Relaxed structures: MgCd2S3

In MgCd2S3, every S atom was replaced by Se or Te. Each began in the structure of MgCd2S3, and the atoms and the lattice relaxed within its symmetry.

MgCd2S3 (P3m1), relaxed in WC (GPAW):
{"group": "P3m1", "cell": {"a": 4.081, "c": 9.962}, "sites": [["Cd", "1b", "1/3", "2/3", 0.671], ["Cd", "1c", "2/3", "1/3", 0.3306], ["Mg", "1a", 0, 0, 0.9977], ["S", "1a", 0, 0, 0.2432], ["S", "1b", "1/3", "2/3", 0.9242], ["S", "1c", "2/3", "1/3", 0.5832]]}

MgCd2S3 (P3m1), relaxed in PBEsol+D3 (SIESTA):
{"group": "P3m1", "cell": {"a": 4.066, "c": 9.917}, "sites": [["Cd", "1b", "1/3", "2/3", 0.6707], ["Cd", "1c", "2/3", "1/3", 0.3309], ["Mg", "1a", 0, 0, 0.9974], ["S", "1a", 0, 0, 0.2433], ["S", "1b", "1/3", "2/3", 0.9243], ["S", "1c", "2/3", "1/3", 0.5834]]}

MgCd2Se3 (P3m1), relaxed in WC (GPAW):
{"group": "P3m1", "cell": {"a": 4.271, "c": 10.421}, "sites": [["Cd", "1b", "1/3", "2/3", 0.6702], ["Cd", "1c", "2/3", "1/3", 0.3313], ["Mg", "1a", 0, 0, 0.9976], ["Se", "1a", 0, 0, 0.2446], ["Se", "1b", "1/3", "2/3", 0.9229], ["Se", "1c", "2/3", "1/3", 0.5834]]}

MgCd2Se3 (P3m1), relaxed in PBEsol+D3 (SIESTA):
{"group": "P3m1", "cell": {"a": 4.249, "c": 10.371}, "sites": [["Cd", "1b", "1/3", "2/3", 0.6701], ["Cd", "1c", "2/3", "1/3", 0.3317], ["Mg", "1a", 0, 0, 0.9973], ["Se", "1a", 0, 0, 0.2442], ["Se", "1b", "1/3", "2/3", 0.9231], ["Se", "1c", "2/3", "1/3", 0.5836]]}

MgCd2Te3 (P3m1), relaxed in WC (GPAW):
{"group": "P3m1", "cell": {"a": 4.574, "c": 11.173}, "sites": [["Cd", "1b", "1/3", "2/3", 0.6676], ["Cd", "1c", "2/3", "1/3", 0.3329], ["Mg", "1a", 0, 0, 0.9986], ["Te", "1a", 0, 0, 0.2484], ["Te", "1b", "1/3", "2/3", 0.9189], ["Te", "1c", "2/3", "1/3", 0.5836]]}

MgCd2Te3 (P3m1), relaxed in PBEsol+D3 (SIESTA):
{"group": "P3m1", "cell": {"a": 4.551, "c": 11.12}, "sites": [["Cd", "1b", "1/3", "2/3", 0.6677], ["Cd", "1c", "2/3", "1/3", 0.3331], ["Mg", "1a", 0, 0, 0.9984], ["Te", "1a", 0, 0, 0.2478], ["Te", "1b", "1/3", "2/3", 0.9193], ["Te", "1c", "2/3", "1/3", 0.5836]]}

MgCd2Se3 (P3m1), held on the lattice of MgCd2S3, relaxed in PBEsol (VASP):
{"group": "P3m1", "cell": {"a": 4.086, "c": 9.974}, "sites": [["Cd", "1b", "1/3", "2/3", 0.6734], ["Cd", "1c", "2/3", "1/3", 0.3303], ["Mg", "1a", 0, 0, 0.9952], ["Se", "1a", 0, 0, 0.2407], ["Se", "1b", "1/3", "2/3", 0.9272], ["Se", "1c", "2/3", "1/3", 0.5832]]}

MgCd2Se3 (P3m1), held on the lattice of MgCd2S3, relaxed in WC (GPAW):
{"group": "P3m1", "cell": {"a": 4.081, "c": 9.961}, "sites": [["Cd", "1b", "1/3", "2/3", 0.6729], ["Cd", "1c", "2/3", "1/3", 0.3305], ["Mg", "1a", 0, 0, 0.9954], ["Se", "1a", 0, 0, 0.2414], ["Se", "1b", "1/3", "2/3", 0.9266], ["Se", "1c", "2/3", "1/3", 0.5832]]}

MgCd2Se3 (P3m1), held on the lattice of MgCd2S3, relaxed in r2SCAN (VASP):
{"group": "P3m1", "cell": {"a": 4.106, "c": 10.055}, "sites": [["Cd", "1b", "1/3", "2/3", 0.6741], ["Cd", "1c", "2/3", "1/3", 0.3303], ["Mg", "1a", 0, 0, 0.9956], ["Se", "1a", 0, 0, 0.2394], ["Se", "1b", "1/3", "2/3", 0.9277], ["Se", "1c", "2/3", "1/3", 0.5829]]}

MgCd2Se3 (P3m1), held on the lattice of MgCd2S3, relaxed in PBEsol+D3 (SIESTA):
{"group": "P3m1", "cell": {"a": 4.067, "c": 9.915}, "sites": [["Cd", "1b", "1/3", "2/3", 0.6731], ["Cd", "1c", "2/3", "1/3", 0.3306], ["Mg", "1a", 0, 0, 0.9947], ["Se", "1a", 0, 0, 0.2408], ["Se", "1b", "1/3", "2/3", 0.9273], ["Se", "1c", "2/3", "1/3", 0.5834]]}
